Relaxed structures: Zr4Ga3Al

In Zr4Ga3Al, every Zr atom was replaced by Ti, Nb, Hf or Ta. Each began in the structure of Zr4Ga3Al, and the atoms and the lattice relaxed within its symmetry.

Zr4Ga3Al (Pmm2), relaxed in PBEsol (our DFT code):
{"group": "Pmm2", "cell": {"a": 3.826, "b": 3.89, "c": 10.199}, "sites": [["Al", "1d", 0.5, 0.5, 0.9333], ["Ga", "1a", 0, 0, 0.2753], ["Ga", "1b", 0, 0.5, 0.7731], ["Ga", "1c", 0.5, 0, 0.4358], ["Zr", "1a", 0, 0, 0.0004], ["Zr", "1b", 0, 0.5, 0.4981], ["Zr", "1c", 0.5, 0, 0.7095], ["Zr", "1d", 0.5, 0.5, 0.2123]]}

Zr4Ga3Al (Pmm2), relaxed in MS-B86bl (VASP):
{"group": "Pmm2", "cell": {"a": 3.856, "b": 3.938, "c": 10.262}, "sites": [["Al", "1d", 0.5, 0.5, 0.9334], ["Ga", "1a", 0, 0, 0.2752], ["Ga", "1b", 0, 0.5, 0.7724], ["Ga", "1c", 0.5, 0, 0.4365], ["Zr", "1a", 0, 0, 0.9995], ["Zr", "1b", 0, 0.5, 0.4973], ["Zr", "1c", 0.5, 0, 0.7104], ["Zr", "1d", 0.5, 0.5, 0.213]]}

Zr4Ga3Al (Pmm2), relaxed in r2SCAN+SOC (our DFT code):
{"group": "Pmm2", "cell": {"a": 3.841, "b": 3.945, "c": 10.263}, "sites": [["Al", "1d", 0.5, 0.5, 0.9328], ["Ga", "1a", 0, 0, 0.2757], ["Ga", "1b", 0, 0.5, 0.7733], ["Ga", "1c", 0.5, 0, 0.4357], ["Zr", "1a", 0, 0, 0.9994], ["Zr", "1b", 0, 0.5, 0.4973], ["Zr", "1c", 0.5, 0, 0.7106], ["Zr", "1d", 0.5, 0.5, 0.2128]]}

Zr4Ga3Al (Pmm2), relaxed in HSE06 (our DFT code):
{"group": "Pmm2", "cell": {"a": 3.85, "b": 3.926, "c": 10.267}, "sites": [["Al", "1d", 0.5, 0.5, 0.9328], ["Ga", "1a", 0, 0, 0.2759], ["Ga", "1b", 0, 0.5, 0.7738], ["Ga", "1c", 0.5, 0, 0.4353], ["Zr", "1a", 0, 0, 0.0001], ["Zr", "1b", 0, 0.5, 0.4983], ["Zr", "1c", 0.5, 0, 0.7099], ["Zr", "1d", 0.5, 0.5, 0.2115]]}

Ti4Ga3Al (Pmm2), relaxed in PBEsol (our DFT code):
{"group": "Pmm2", "cell": {"a": 3.07, "b": 3.995, "c": 10.241}, "sites": [["Al", "1d", 0.5, 0.5, 0.0714], ["Ga", "1a", 0, 0, 0.7202], ["Ga", "1b", 0, 0.5, 0.5694], ["Ga", "1c", 0.5, 0, 0.2212], ["Ti", "1a", 0, 0, 0.9784], ["Ti", "1b", 0, 0.5, 0.3118], ["Ti", "1c", 0.5, 0, 0.4798], ["Ti", "1d", 0.5, 0.5, 0.81]]}

Ti4Ga3Al (Pmm2), relaxed in MS-B86bl (VASP):
{"group": "Pmm2", "cell": {"a": 3.098, "b": 4.029, "c": 10.353}, "sites": [["Al", "1d", 0.5, 0.5, 0.0716], ["Ga", "1a", 0, 0, 0.7209], ["Ga", "1b", 0, 0.5, 0.5693], ["Ga", "1c", 0.5, 0, 0.2211], ["Ti", "1a", 0, 0, 0.9774], ["Ti", "1b", 0, 0.5, 0.3116], ["Ti", "1c", 0.5, 0, 0.4794], ["Ti", "1d", 0.5, 0.5, 0.8109]]}

Ti4Ga3Al (Pmm2), relaxed in r2SCAN+SOC (our DFT code):
{"group": "Pmm2", "cell": {"a": 3.097, "b": 4.014, "c": 10.282}, "sites": [["Al", "1d", 0.5, 0.5, 0.0716], ["Ga", "1a", 0, 0, 0.7202], ["Ga", "1b", 0, 0.5, 0.5693], ["Ga", "1c", 0.5, 0, 0.221], ["Ti", "1a", 0, 0, 0.9792], ["Ti", "1b", 0, 0.5, 0.3111], ["Ti", "1c", 0.5, 0, 0.4803], ["Ti", "1d", 0.5, 0.5, 0.8097]]}

Nb4Ga3Al (Pmm2), relaxed in PBEsol (our DFT code):
{"group": "Pmm2", "cell": {"a": 3.482, "b": 3.76, "c": 9.928}, "sites": [["Al", "1d", 0.5, 0.5, 0.0677], ["Ga", "1a", 0, 0, 0.7232], ["Ga", "1b", 0, 0.5, 0.5668], ["Ga", "1c", 0.5, 0, 0.2242], ["Nb", "1a", 0, 0, 0.9877], ["Nb", "1b", 0, 0.5, 0.3024], ["Nb", "1c", 0.5, 0, 0.4889], ["Nb", "1d", 0.5, 0.5, 0.8015]]}

Nb4Ga3Al (Pmm2), relaxed in MS-B86bl (VASP):
{"group": "Pmm2", "cell": {"a": 3.508, "b": 3.787, "c": 9.966}, "sites": [["Al", "1d", 0.5, 0.5, 0.066], ["Ga", "1a", 0, 0, 0.7254], ["Ga", "1b", 0, 0.5, 0.5685], ["Ga", "1c", 0.5, 0, 0.2255], ["Nb", "1a", 0, 0, 0.9873], ["Nb", "1b", 0, 0.5, 0.3017], ["Nb", "1c", 0.5, 0, 0.4887], ["Nb", "1d", 0.5, 0.5, 0.7994]]}

Nb4Ga3Al (Pmm2), relaxed in r2SCAN+SOC (our DFT code):
{"group": "Pmm2", "cell": {"a": 3.518, "b": 3.773, "c": 9.969}, "sites": [["Al", "1d", 0.5, 0.5, 0.0679], ["Ga", "1a", 0, 0, 0.7231], ["Ga", "1b", 0, 0.5, 0.5669], ["Ga", "1c", 0.5, 0, 0.2239], ["Nb", "1a", 0, 0, 0.9883], ["Nb", "1b", 0, 0.5, 0.3018], ["Nb", "1c", 0.5, 0, 0.4891], ["Nb", "1d", 0.5, 0.5, 0.8012]]}

Hf4Ga3Al (Pmm2), relaxed in PBEsol (our DFT code):
{"group": "Pmm2", "cell": {"a": 3.784, "b": 3.851, "c": 10.058}, "sites": [["Al", "1d", 0.5, 0.5, 0.9336], ["Ga", "1a", 0, 0, 0.2749], ["Ga", "1b", 0, 0.5, 0.7725], ["Ga", "1c", 0.5, 0, 0.4365], ["Hf", "1a", 0, 0, 0.001], ["Hf", "1b", 0, 0.5, 0.4986], ["Hf", "1c", 0.5, 0, 0.7093], ["Hf", "1d", 0.5, 0.5, 0.2114]]}

Hf4Ga3Al (Pmm2), relaxed in MS-B86bl (VASP):
{"group": "Pmm2", "cell": {"a": 3.812, "b": 3.88, "c": 10.082}, "sites": [["Al", "1d", 0.5, 0.5, 0.9336], ["Ga", "1a", 0, 0, 0.2737], ["Ga", "1b", 0, 0.5, 0.7729], ["Ga", "1c", 0.5, 0, 0.4387], ["Hf", "1a", 0, 0, 0.9995], ["Hf", "1b", 0, 0.5, 0.4974], ["Hf", "1c", 0.5, 0, 0.7101], ["Hf", "1d", 0.5, 0.5, 0.2119]]}

Hf4Ga3Al (Pmm2), relaxed in r2SCAN+SOC (our DFT code):
{"group": "Pmm2", "cell": {"a": 3.793, "b": 3.89, "c": 10.094}, "sites": [["Al", "1d", 0.5, 0.5, 0.9334], ["Ga", "1a", 0, 0, 0.275], ["Ga", "1b", 0, 0.5, 0.7726], ["Ga", "1c", 0.5, 0, 0.4366], ["Hf", "1a", 0, 0, 0.0001], ["Hf", "1b", 0, 0.5, 0.4979], ["Hf", "1c", 0.5, 0, 0.7103], ["Hf", "1d", 0.5, 0.5, 0.2119]]}

Ta4Ga3Al (Pmm2), relaxed in PBEsol (our DFT code):
{"group": "Pmm2", "cell": {"a": 3.441, "b": 3.757, "c": 9.923}, "sites": [["Al", "1d", 0.5, 0.5, 0.0695], ["Ga", "1a", 0, 0, 0.7216], ["Ga", "1b", 0, 0.5, 0.5683], ["Ga", "1c", 0.5, 0, 0.2225], ["Ta", "1a", 0, 0, 0.9846], ["Ta", "1b", 0, 0.5, 0.3051], ["Ta", "1c", 0.5, 0, 0.4859], ["Ta", "1d", 0.5, 0.5, 0.8048]]}

Ta4Ga3Al (Pmm2), relaxed in MS-B86bl (VASP):
{"group": "Pmm2", "cell": {"a": 3.445, "b": 3.784, "c": 9.972}, "sites": [["Al", "1d", 0.5, 0.5, 0.0699], ["Ga", "1a", 0, 0, 0.7184], ["Ga", "1b", 0, 0.5, 0.5688], ["Ga", "1c", 0.5, 0, 0.2257], ["Ta", "1a", 0, 0, 0.9823], ["Ta", "1b", 0, 0.5, 0.3061], ["Ta", "1c", 0.5, 0, 0.4863], ["Ta", "1d", 0.5, 0.5, 0.8047]]}

Ta4Ga3Al (Pmm2), relaxed in r2SCAN+SOC (our DFT code):
{"group": "Pmm2", "cell": {"a": 3.476, "b": 3.765, "c": 9.924}, "sites": [["Al", "1d", 0.5, 0.5, 0.0693], ["Ga", "1a", 0, 0, 0.722], ["Ga", "1b", 0, 0.5, 0.568], ["Ga", "1c", 0.5, 0, 0.2227], ["Ta", "1a", 0, 0, 0.9861], ["Ta", "1b", 0, 0.5, 0.3037], ["Ta", "1c", 0.5, 0, 0.487], ["Ta", "1d", 0.5, 0.5, 0.8036]]}

Ta4Ga3Al (Pmm2), relaxed in HSE06 (our DFT code):
{"group": "Pmm2", "cell": {"a": 3.473, "b": 3.761, "c": 9.968}, "sites": [["Al", "1d", 0.5, 0.5, 0.0691], ["Ga", "1a", 0, 0, 0.7221], ["Ga", "1b", 0, 0.5, 0.5681], ["Ga", "1c", 0.5, 0, 0.2223], ["Ta", "1a", 0, 0, 0.9852], ["Ta", "1b", 0, 0.5, 0.3049], ["Ta", "1c", 0.5, 0, 0.4856], ["Ta", "1d", 0.5, 0.5, 0.8051]]}

Ti4Ga3Al (Pmm2), held on the lattice of Zr4Ga3Al, relaxed in r2SCAN (our DFT code):
{"group": "Pmm2", "cell": {"a": 3.843, "b": 3.944, "c": 10.262}, "sites": [["Al", "1d", 0.5, 0.5, 0.9396], ["Ga", "1a", 0, 0, 0.2676], ["Ga", "1b", 0, 0.5, 0.7649], ["Ga", "1c", 0.5, 0, 0.4442], ["Ti", "1a", 0, 0, 0.9904], ["Ti", "1b", 0, 0.5, 0.4869], ["Ti", "1c", 0.5, 0, 0.7211], ["Ti", "1d", 0.5, 0.5, 0.2229]]}

Ti4Ga3Al (Pmm2), held on the lattice of Zr4Ga3Al, relaxed in PBEsol (our DFT code):
{"group": "Pmm2", "cell": {"a": 3.826, "b": 3.89, "c": 10.199}, "sites": [["Al", "1d", 0.5, 0.5, 0.9399], ["Ga", "1a", 0, 0, 0.2678], ["Ga", "1b", 0, 0.5, 0.7651], ["Ga", "1c", 0.5, 0, 0.4436], ["Ti", "1a", 0, 0, 0.9924], ["Ti", "1b", 0, 0.5, 0.4894], ["Ti", "1c", 0.5, 0, 0.7181], ["Ti", "1d", 0.5, 0.5, 0.2214]]}

Ti4Ga3Al (Pmm2), held on the lattice of Zr4Ga3Al, relaxed in MS-B86bl (VASP):
{"group": "Pmm2", "cell": {"a": 3.855, "b": 3.939, "c": 10.259}, "sites": [["Al", "1d", 0.5, 0.5, 0.9397], ["Ga", "1a", 0, 0, 0.2658], ["Ga", "1b", 0, 0.5, 0.7644], ["Ga", "1c", 0.5, 0, 0.4471], ["Ti", "1a", 0, 0, 0.9928], ["Ti", "1b", 0, 0.5, 0.4885], ["Ti", "1c", 0.5, 0, 0.7194], ["Ti", "1d", 0.5, 0.5, 0.22]]}

Ti4Ga3Al (Pmm2), held on the lattice of Zr4Ga3Al, relaxed in r2SCAN+SOC (our DFT code):
{"group": "Pmm2", "cell": {"a": 3.841, "b": 3.945, "c": 10.263}, "sites": [["Al", "1d", 0.5, 0.5, 0.9396], ["Ga", "1a", 0, 0, 0.2676], ["Ga", "1b", 0, 0.5, 0.765], ["Ga", "1c", 0.5, 0, 0.4443], ["Ti", "1a", 0, 0, 0.9899], ["Ti", "1b", 0, 0.5, 0.4866], ["Ti", "1c", 0.5, 0, 0.7215], ["Ti", "1d", 0.5, 0.5, 0.2233]]}
